Crystal record: Ti2W2Co5Ni (P4/mmm)

This crystal was derived from Ti2Nb2Co5Ni (P4/mmm; itself made from Ti4Co5Ni by substitution) by replacing Nb by W.

PBE: plane-wave DFT (VASP), gave the structure
SevenNet-0: machine-learned potential, relaxed for itself
r2SCAN: meta-GGA DFT (VASP), at the PBE geometry
PBEsol: plane-wave DFT (GPAW), at the PBE geometry

Computing times, on virtual CPUs of a shared server
Method | k-points | One run
PBE (VASP) | 10×10×2 | not given
PBEsol (GPAW) | 10×10×2 | 8.8 min on 8 CPUs
r2SCAN (VASP) | 10×10×2 | not given
SevenNet-0 | n/a | under 1 s on 1 CPU
One run is the wall time to compute the 10-atom cell from scratch, at fixed geometry with those k-points, plus any analysis of its bands, orbitals and charges, which differs between methods.

A machine-learned potential finds that this structure, once disturbed, distorts and gains at least 35 meV per atom. The density of states is a broadened average over interpolated bands, and can be 20% or more from the value at the Fermi level itself. The spins were started parallel, and another order may lie lower.

Method | Formation energy (eV/atom) | Spin moment per atom (μB) | Volume per atom (Å³) | Density of states at E_F (states/eV per atom)
PBE | −0.072 | 0.55 | 12.88 | 0.96
SevenNet-0 | −0.136 | n/a | 12.67 | n/a
r2SCAN | n/a | 0.68 | n/a | 0.66
PBEsol | n/a | 0.51 | n/a | 1.04

It has no band gap in PBE.

At 0 K, SevenNet-0 finds it unstable against strain.

The crystal is tetragonal (P4/mmm). Its primitive cell in fractional coordinates:
a, b, c = 3.016, 3.016, 14.16 Å; α, β, γ = 90°, 90°, 90°
Ti 0.5 0.5 0.3959
Ti 0.5 0.5 0.6041
Co 0 0 0.9107
Co 0 0 0.0893
Co 0 0 0.2921
Co 0 0 0.5
Co 0 0 0.7079
Ni 0.5 0.5 0
W 0.5 0.5 0.1832
W 0.5 0.5 0.8168